Hexagonal Nb4VN5 from first principles

The starting structure is that of NbN (P-6m2), with 1/5 of the Nb replaced by V in one ordered arrangement.

Method
We optimised the atoms and lattice with plane-wave PBEsol in VASP, keeping the symmetry. For comparison we relaxed it with the machine-learned potential PET-OMat-S and LDA (Quantum ESPRESSO).

Computing times, on virtual CPUs of a shared server
Method | k-points | One run
PBEsol (VASP) | 13×13×2 | not given
LDA (Quantum ESPRESSO) | 13×13×2 | 2.3 min on 2 CPUs
revTPSS (VASP) | 13×13×2 | not given
PET-OMat-S | n/a | under 1 s on 1 CPU
One run is the wall time to compute the 10-atom cell from scratch, at fixed geometry with those k-points, plus any analysis of its bands, orbitals and charges, which differs between methods.

The density of states is a broadened average over interpolated bands, and can be 20% or more from the value at the Fermi level itself.

Structure
Hexagonal, P-6m2 (No. 187), with a = 2.899 Å, c = 14.046 Å
N 2h (1/3, 2/3, 0.2039), 1c (1/3, 2/3, 0), 2h (1/3, 2/3, 0.4083)
V 1f (2/3, 1/3, 1/2)
Nb 2i (2/3, 1/3, 0.1021), 2i (2/3, 1/3, 0.3064)

Stability
At 0 K, PET-OMat-S finds no imaginary vibration in a supercell of 40 atoms.

Properties
Property | PBEsol | PET-OMat-S | LDA
Formation energy (eV/atom) | −1.344 | −1.122 | −1.543
Volume per atom (Å³) | 10.22 | 10.65 | 10.05
Bulk modulus (GPa) | n/a | 315 | n/a
Density of states at E_F (states/eV per atom) | 0.14 | n/a | 0.15

It has no band gap in PBEsol, and the states at the Fermi level are mainly Nb d and V d.